CrMoB3 (C2/m)

CrMoB3 was built from Cr2B3 (Cmcm) by making a 2 + 2 superlattice of Cr and Mo (001) planes.

VASP relaxed the cell in PBEsol, with PBE PAW potentials (B, Cr_pv, Mo_sv), a 520 eV cutoff, Gaussian smearing of 0.1 eV. That geometry also served for r2SCAN (VASP). A copy was also relaxed with the machine-learned potential MACE-MPA-0.

Computing times, on virtual CPUs of a shared Intel Xeon server
Method | k-points | One run
PBEsol (VASP) | 10×5×10 | not given
r2SCAN (VASP) | 10×5×10 | not given
MACE-MPA-0 | n/a | 1 s on 1 CPU
PBEsol+DMFT (w2dynamics) | 12×6×12 | 38 min on 16 CPUs
One run is the wall time to compute the 20-atom cell from scratch, at fixed geometry with those k-points, plus any analysis of its bands, orbitals and charges, which differs between methods. DMFT's k-points and times are for primitive cells, which can have fewer atoms, and one run covers its bands and all the iterations of its loop.

The density of states is a broadened average over interpolated bands, and can be 20% or more from the value at the Fermi level itself. The spins were started parallel, and another order may lie lower.

Property | PBEsol | MACE-MPA-0 | r2SCAN
Formation energy (eV/atom) | −0.442 | −0.397 | n/a
Spin moment per atom (μB) | 0.08 | n/a | 0.28
Volume per atom (Å³) | 8.54 | 8.72 | n/a
Bulk modulus (GPa) | n/a | 316 | n/a
Density of states within 0.4 eV of E_F (states/eV per atom) | 0.53 | n/a | 0.44

It has no band gap in PBEsol, and the states at the Fermi level are mainly Cr d and Mo d. Dynamical mean-field theory (PBEsol+DMFT in w2dynamics; U = 4.5 eV and J = 0.7 eV on Cr d; U = 3.2 eV and J = 0.53 eV on Mo d) describes the paramagnet at 600 K. Such results depend on U and J. The paramagnet is a Fermi liquid. It has a mass enhancement of 1.5 and unscreened d moments of up to 0.7 μB.

At 0 K, MACE-MPA-0 finds no imaginary vibration in a supercell of 40 atoms.

data_CrMoB3
_symmetry_space_group_name_H-M 'C2/m'
_symmetry_Int_Tables_number 12
_cell_length_a 18.561
_cell_length_b 3.079
_cell_length_c 5.976
_cell_angle_alpha 90
_cell_angle_beta 90.23
_cell_angle_gamma 90
loop_
_atom_site_label
_atom_site_fract_x
_atom_site_fract_y
_atom_site_fract_z
B1 0.617 0 0.1346
B2 0.382 0 0.3805
B3 0.5237 0 0.131
B4 0.4767 0 0.3797
B5 0.3292 0 0.1311
B6 0.3287 0 0.6163
Mo1 0.0712 0 0.8745
Cr1 0.0714 0 0.3755
Mo2 0.2035 0 0.134
Cr2 0.1992 0 0.6192